Crystal record: NbRuNiSi2 (I-4m2)

NbRuNiSi2 was modelled from ZrRuNiSi2 (I-4m2; itself made from Co2HfSi2 by substitution) by replacing Zr by Nb.

VASP relaxed the cell in PBE, with PBE PAW potentials (Si, Ni, Nb_sv, Ru_pv), a 450 eV cutoff, Gaussian smearing of 0.1 eV. A copy was also relaxed with the machine-learned potential PET-OMat-S.

Computing times, on virtual CPUs of a shared server
Method | k-points | One run
PBE (VASP) | 10×10×10 | 83 s on 1 CPU
SCAN (VASP) | 10×10×10 | 9.6 min on 1 CPU
PET-OMat-S | n/a | under 1 s on 1 CPU
One run is the wall time to compute the 5-atom cell from scratch, at fixed geometry with those k-points, plus any analysis of its bands, orbitals and charges, which differs between methods.

The properties listed below are for a state with no moment on Ni. The plasma energy is the unscreened one, from the bands' slopes on the Fermi surface, which was sampled on a fine grid of its own, and not on the k-mesh. It is not the plasmon's energy, which is shifted by transitions between bands. Among metals that have been measured, Drude fits to optical data mostly come within 10% of such values for simple and noble metals. They are up to about 40% lower for transition metals and their compounds, and lower still for strongly correlated ones. The mean over directions is a root mean square. The product ρλ of resistivity and mean free path follows from the Fermi surface alone, which was sampled on a fine grid of its own, and not on the k-mesh. It assumes one mean free path λ for all electrons, and gives neither ρ nor λ by itself. The smaller it is, the less resistivity a thin film's or wire's surfaces add. As a guide to real films it is rough: among metals that have been measured, fits to resistivity against thickness match it for some, and are larger for most, at times tenfold. The mean over directions is a harmonic one, and can be far from the value in any one direction: here the values in the basal plane and along c differ by a factor of up to 2.0.

The crystal is tetragonal (I-4m2). Its primitive cell in extended XYZ format, in Å:
5
Lattice="0 -3.7227 0 -3.7227 0 0 1.8613 -1.8613 -5.064" pbc="T T T"
Si -1.861 -1.861 -1.157
Si 0 -3.723 -3.907
Ni 0 -1.861 -2.532
Nb 0 0 0
Ru -1.861 -3.723 -2.532

At 0 K, PET-OMat-S finds no imaginary vibration in a supercell of 40 atoms.

Method | Formation energy (eV/atom) | Volume per atom (Å³) | Drude plasma energy (mean over directions), in eV | Resistivity times mean free path, ρλ (mean over directions), in 10⁻¹⁶ Ω m²
PBE | −0.497 | 14.04 | 4.00 | 12.0
PET-OMat-S | −0.475 | 14.05 | n/a | n/a

It has no band gap in PBE, and the states at the Fermi level are mainly Nb d, Ni d and Ru d.